Relaxed structures: Y2Sc5InN8

One point defect at a time was put into Y2Sc5InN8: N vacancy (next to 3 Sc and 3 Y); Sc vacancy (site 3 of 3). The perfect cell has 32 atoms. Its lattice was held, and the atoms relaxed.

Y2Sc5InN8 (C2/m), relaxed in r2SCAN:
{"group": "C2/m", "cell": {"a": 10.86, "b": 3.279, "c": 11.307, "beta": 100.38}, "sites": [["In", "2c", 0, 0, 0.5], ["N", "4i", 0.1163, 0.5, 0.9357], ["N", "4i", 0.1203, 0, 0.1942], ["N", "4i", 0.122, 0, 0.6828], ["N", "4i", 0.1341, 0.5, 0.4347], ["Sc", "2a", 0, 0, 0], ["Sc", "4i", 0.0045, 0.5, 0.2547], ["Sc", "4i", 0.249, 0.5, 0.6197], ["Y", "4i", 0.2483, 0, 0.8702]]}

Y2Sc5InN8 (C2/m), relaxed in PBEsol:
{"group": "C2/m", "cell": {"a": 10.788, "b": 3.258, "c": 11.229, "beta": 100.38}, "sites": [["In", "2c", 0, 0, 0.5], ["N", "4i", 0.1162, 0.5, 0.9356], ["N", "4i", 0.1199, 0, 0.1939], ["N", "4i", 0.1222, 0, 0.6836], ["N", "4i", 0.135, 0.5, 0.4341], ["Sc", "2a", 0, 0, 0], ["Sc", "4i", 0.004, 0.5, 0.2545], ["Sc", "4i", 0.2492, 0.5, 0.62], ["Y", "4i", 0.2486, 0, 0.8705]]}

Y2Sc5InN8 (C2/m), relaxed in r2SCAN+D3(BJ)-ATM:
{"group": "C2/m", "cell": {"a": 10.832, "b": 3.27, "c": 11.28, "beta": 100.36}, "sites": [["In", "2c", 0, 0, 0.5], ["N", "4i", 0.1163, 0.5, 0.9357], ["N", "4i", 0.1201, 0, 0.1942], ["N", "4i", 0.1222, 0, 0.6829], ["N", "4i", 0.134, 0.5, 0.4347], ["Sc", "2a", 0, 0, 0], ["Sc", "4i", 0.0043, 0.5, 0.2547], ["Sc", "4i", 0.249, 0.5, 0.6198], ["Y", "4i", 0.2484, 0, 0.8703]]}

A neutral N vacancy (next to 3 Sc and 3 Y) in Y2Sc5InN8 (C2/m), 32-atom cell, relaxed in r2SCAN:
31
Lattice="-5.4298 1.6394 0.0152 0 6.5577 0 -3.4241 -1.6394 -11.1125" pbc="T T T"
Sc -3.476 -1.574 -11.069
Sc -3.457 1.573 -11.057
N -4.811 -0.007 -10.406
N -4.794 3.286 -10.4
Y -6.394 1.64 -9.67
Y -6.362 4.915 -9.604
N -7.948 3.281 -8.952
N -7.939 6.555 -8.94
Sc -3.876 3.272 -8.297
Sc -3.886 0.006 -8.248
N -5.399 1.636 -7.574
N -5.401 4.923 -7.582
Sc -6.879 3.268 -6.871
Sc -6.893 6.568 -6.884
N -2.853 0 -6.277
N -2.856 3.279 -6.266
In -4.427 1.655 -5.56
In -4.423 4.904 -5.556
N -6.006 3.283 -4.825
N -6.011 6.554 -4.82
Sc -1.978 0.008 -4.218
Sc -1.98 3.27 -4.248
N -3.463 1.625 -3.514
N -3.468 4.934 -3.509
Sc -4.988 6.556 -2.938
Sc -4.955 3.282 -2.796
N -0.9 -0.006 -2.151
N -0.912 3.282 -2.14
Y -2.447 1.668 -1.462
Y -2.401 4.89 -1.446
N -4.035 3.281 -0.702

A neutral N vacancy (next to 3 Sc and 3 Y) in Y2Sc5InN8 (C2/m), 32-atom cell, relaxed in PBEsol:
31
Lattice="-5.3942 1.6292 0.0152 0 6.5169 0 -3.4014 -1.6292 -11.0357" pbc="T T T"
Sc -3.452 -1.564 -10.992
Sc -3.433 1.562 -10.982
N -4.776 -0.007 -10.333
N -4.76 3.266 -10.328
Y -6.352 1.63 -9.606
Y -6.323 4.883 -9.542
N -7.897 3.261 -8.891
N -7.889 6.514 -8.882
Sc -3.866 0.007 -8.194
Sc -3.855 3.252 -8.241
N -5.366 1.627 -7.529
N -5.37 4.892 -7.541
Sc -6.837 3.247 -6.829
Sc -6.851 6.528 -6.842
N -2.826 0 -6.24
N -2.828 3.259 -6.228
In -4.398 1.644 -5.521
In -4.395 4.875 -5.519
N -5.976 3.264 -4.784
N -5.983 6.512 -4.779
Sc -1.962 0.007 -4.185
Sc -1.967 3.25 -4.217
N -3.44 1.613 -3.478
N -3.444 4.905 -3.475
Sc -4.951 6.516 -2.919
Sc -4.919 3.261 -2.775
N -0.889 -0.006 -2.136
N -0.904 3.262 -2.116
Y -2.428 1.657 -1.449
Y -2.382 4.861 -1.432
N -4.008 3.261 -0.697

A neutral N vacancy (next to 3 Sc and 3 Y) in Y2Sc5InN8 (C2/m), 32-atom cell, relaxed in r2SCAN+D3(BJ)-ATM:
31
Lattice="-5.4159 1.6352 0.0142 0 6.5406 0 -3.4172 -1.6352 -11.0871" pbc="T T T"
Sc -3.467 -1.572 -11.045
Sc -3.449 1.571 -11.033
N -4.801 -0.007 -10.382
N -4.782 3.278 -10.377
Y -6.38 1.636 -9.649
Y -6.349 4.902 -9.585
N -7.93 3.273 -8.933
N -7.921 6.538 -8.921
Sc -3.871 3.264 -8.277
Sc -3.881 0.006 -8.23
N -5.387 1.632 -7.558
N -5.39 4.91 -7.566
Sc -6.864 3.26 -6.857
Sc -6.878 6.55 -6.87
N -2.849 0 -6.262
N -2.851 3.27 -6.252
In -4.417 1.65 -5.548
In -4.413 4.892 -5.544
N -5.99 3.274 -4.814
N -5.995 6.537 -4.81
Sc -1.972 0.008 -4.208
Sc -1.974 3.262 -4.237
N -3.454 1.621 -3.505
N -3.458 4.921 -3.5
Sc -4.973 6.539 -2.93
Sc -4.94 3.273 -2.791
N -0.896 -0.006 -2.145
N -0.909 3.274 -2.135
Y -2.44 1.662 -1.457
Y -2.396 4.879 -1.442
N -4.025 3.272 -0.702

A neutral Sc vacancy (site 3 of 3) in Y2Sc5InN8 (C2/m), 32-atom cell, spin-polarized, relaxed in r2SCAN:
31
Lattice="-5.4298 1.6394 0.0152 0 6.5577 0 -3.4241 -1.6394 -11.1125" pbc="T T T"
Sc -3.425 -1.637 -11.111
Sc -8.847 3.279 -11.08
N -4.834 0.016 -10.402
N -4.826 3.262 -10.421
Y -6.377 1.611 -9.59
Y -6.376 4.95 -9.593
N -8.026 6.575 -9.13
N -7.888 3.27 -8.953
Sc -3.828 3.315 -8.276
Sc -3.87 -0.033 -8.248
N -5.261 1.763 -7.612
N -5.253 4.808 -7.618
Sc -6.818 3.296 -6.884
N -2.967 0.143 -6.235
N -2.919 3.131 -6.231
In -4.466 4.961 -5.578
In -4.584 1.591 -5.522
N -6.005 3.268 -4.826
N -5.984 6.551 -4.694
Sc -1.966 -0.049 -4.26
Sc -1.96 3.322 -4.27
N -3.482 1.645 -3.519
N -3.455 4.909 -3.542
Sc -4.97 3.283 -2.822
Sc -4.965 6.548 -2.792
N -0.926 0.009 -2.165
N -0.909 3.267 -2.145
Y -2.467 1.642 -1.434
Y -2.471 4.916 -1.413
N -4.037 3.286 -0.718
N -4.032 6.549 -0.71

A neutral Sc vacancy (site 3 of 3) in Y2Sc5InN8 (C2/m), 32-atom cell, spin-polarized, relaxed in PBEsol (doubtful):
31
Lattice="-5.3942 1.6292 0.0152 0 6.5169 0 -3.4014 -1.6292 -11.0357" pbc="T T T"
Sc -8.79 3.258 -11.006
N -4.802 3.248 -10.355
N -4.801 0.015 -10.325
Y -6.346 1.605 -9.534
Y -6.341 4.92 -9.527
N -7.981 6.529 -9.072
N -7.854 3.254 -8.896
Sc -3.858 -0.027 -8.172
Sc -3.812 3.286 -8.206
N -5.247 1.765 -7.592
N -5.22 4.788 -7.574
Sc -6.799 3.249 -6.83
N -2.932 0.143 -6.196
N -2.897 3.102 -6.19
In -4.4 4.921 -5.551
In -4.518 1.581 -5.505
N -5.983 3.254 -4.78
N -5.945 6.507 -4.653
Sc -1.95 3.292 -4.251
Sc -1.956 -0.046 -4.248
N -3.462 1.641 -3.452
N -3.427 4.881 -3.502
Sc -4.925 3.254 -2.812
Sc -4.917 6.518 -2.779
N -0.909 0.007 -2.139
N -0.892 3.25 -2.116
Y -2.445 1.633 -1.424
Y -2.448 4.884 -1.407
N -4.015 3.27 -0.708
N -4.004 6.508 -0.694
Sc -0.006 0.005 -0.002

A neutral Sc vacancy (site 3 of 3) in Y2Sc5InN8 (C2/m), 32-atom cell, spin-polarized, relaxed in r2SCAN+D3(BJ)-ATM:
31
Lattice="-5.4159 1.6352 0.0142 0 6.5406 0 -3.4172 -1.6352 -11.0871" pbc="T T T"
Sc -8.826 3.271 -11.055
N -4.823 0.016 -10.38
N -4.817 3.254 -10.397
Y -6.364 1.607 -9.568
Y -6.363 4.938 -9.572
N -8.009 6.558 -9.108
N -7.873 3.262 -8.933
Sc -3.821 3.307 -8.258
Sc -3.864 -0.033 -8.229
N -5.252 1.756 -7.594
N -5.246 4.798 -7.6
Sc -6.803 3.287 -6.869
N -2.958 0.14 -6.222
N -2.913 3.127 -6.218
In -4.452 4.946 -5.567
In -4.571 1.586 -5.51
N -5.989 3.26 -4.815
N -5.968 6.533 -4.687
Sc -1.96 -0.049 -4.25
Sc -1.954 3.313 -4.259
N -3.472 1.64 -3.512
N -3.446 4.896 -3.533
Sc -4.955 3.274 -2.816
Sc -4.95 6.531 -2.787
N -0.922 0.009 -2.16
N -0.906 3.258 -2.141
Y -2.46 1.638 -1.431
Y -2.463 4.903 -1.409
N -4.027 3.277 -0.716
N -4.022 6.533 -0.709
Sc -0.001 0.003 0.001
